Trigonal Zn2CdMn3Te6 from first principles

Zn2CdMn3Te6 was modelled from CdMnTe2 (P312; itself made from MnTe by substitution) by replacing 66.7% of the Cd by Zn in an ordered pattern.

How was it computed?
We optimised the atoms and lattice with plane-wave PBE in VASP, keeping the symmetry. We then ran LDA (GPAW) on the result. For comparison we relaxed it with the machine-learned potential SevenNet-l3i5.

Computing times, on virtual CPUs of a shared server
Method | k-points | One run
PBE (VASP) | 5×5×5 | not given
LDA (GPAW) | 5×5×5 | 3 min on 6 CPUs
SevenNet-l3i5 | n/a | under 1 s on 1 CPU
One run is the wall time to compute the 12-atom cell from scratch, at fixed geometry with those k-points, plus any analysis of its bands, orbitals and charges, which differs between methods.

A machine-learned potential finds that this structure, once disturbed, distorts and gains at least 32 meV per atom. The formation energy's elemental references include antiferromagnetic fcc Mn. Bulk Zn2CdMn3Te6 was computed with parallel spins. At its relaxed geometry under PBE, the lower of two antiparallel starts ends about 105 meV per magnetic atom lower, so the moment, gap and stability given are not the ground state's.

Where are the atoms?
The crystal is trigonal (P312). Its primitive cell in POSCAR format:
Zn2CdMn3Te6
1.0
7.2099 0 0
-3.6049 6.2439 0
0 0 6.6796
Mn Cd Zn Te
3 1 2 6
Direct
0.3333 0.6667 0
0.3333 0.6667 0.5
0.6667 0.3333 0.5
0 0 0
0 0 0.5
0.6667 0.3333 0
0.3446 0.3462 0.2569
0.3446 0.9984 0.7431
0.6538 0.9984 0.2569
0.6538 0.6554 0.7431
0.0016 0.6554 0.2569
0.0016 0.3462 0.7431

What does the calculation predict?
Formation energy (eV/atom): PBE gives −0.120, SevenNet-l3i5 gives −0.144
Spin moment per atom (μB): PBE gives 1.14, LDA gives 1.09
Volume per atom (Å³): PBE gives 25.06, SevenNet-l3i5 gives 24.94
Bulk modulus (GPa): SevenNet-l3i5 gives 46

It has no band gap in PBE, and the states at the Fermi level are mainly Mn d and Te p.

What is known of its stability?
At 0 K, SevenNet-l3i5 finds it unstable, with imaginary vibration at the zone centre (down to 31i cm⁻¹).